Relaxed structures: Pt2Si

One point defect at a time was put into Pt2Si: Pt-on-Si antisite; Pt vacancy; H interstitial. The perfect cell has 24 atoms. Its lattice was held, and the atoms relaxed.

A neutral Pt-on-Si antisite in Pt2Si (I4/mmm), 24-atom cell, relaxed in PBEsol (VASP):
{"group": "I4/mmm", "cell": {"a": 7.858, "c": 11.89}, "sites": [["Pt", "2a", 0, 0, 0], ["Pt", "16n", 0, 0.249, 0.3778], ["Pt", "16n", 0, 0.2565, 0.1353], ["Si", "2b", 0, 0, 0.5], ["Si", "4c", 0, 0.5, 0], ["Si", "8f", 0.25, 0.25, 0.25]]}

A neutral Pt vacancy in Pt2Si (I4/mmm), 24-atom cell, relaxed in PBEsol (VASP):
{"group": "I-4m2", "cell": {"a": 7.858, "c": 11.89}, "sites": [["Pt", "2a", 0, 0, 0], ["Pt", "2b", 0, 0, 0.5], ["Pt", "2c", 0, 0.5, 0.25], ["Pt", "4e", 0, 0, 0.2523], ["Pt", "4f", 0, 0.5, 0.0038], ["Pt", "8g", 0.2496, 0.2496, 0], ["Pt", "8h", 0.2445, 0.2555, 0.75], ["Si", "8i", 0, 0.2479, 0.127], ["Si", "8i", 0, 0.2599, 0.6259]]}

A neutral H interstitial in Pt2Si (I4/mmm), 24-atom cell, relaxed in PBEsol (VASP):
25
Lattice="0 -7.8581 0 -7.8581 0 0 3.9291 -3.9291 -5.9448" pbc="T T T"
Si -3.907 -11.687 -5.939
Si -0.038 -11.721 -5.927
Si -0.02 -7.8 -5.916
Si 3.916 -7.818 -5.927
H 2.389 -5.39 -5.185
Pt -3.952 -9.767 -4.417
Pt -0.018 -9.766 -4.431
Pt -1.986 -7.798 -4.431
Pt 1.941 -7.81 -4.421
Pt -3.954 -5.856 -4.446
Pt -0.031 -5.838 -4.421
Pt -1.987 -3.873 -4.417
Pt 1.924 -3.875 -4.446
Si -5.909 -9.751 -2.929
Si -1.977 -9.757 -2.94
Si -5.929 -5.85 -2.894
Si -1.972 -5.831 -2.929
Pt -5.902 -7.8 -1.458
Pt -1.977 -7.79 -1.461
Pt -3.94 -5.826 -1.466
Pt -0.021 -5.824 -1.458
Pt -5.905 -3.862 -1.466
Pt -1.98 -3.86 -1.451
Pt -3.938 -1.901 -1.451
Pt -0.01 -1.899 -1.461
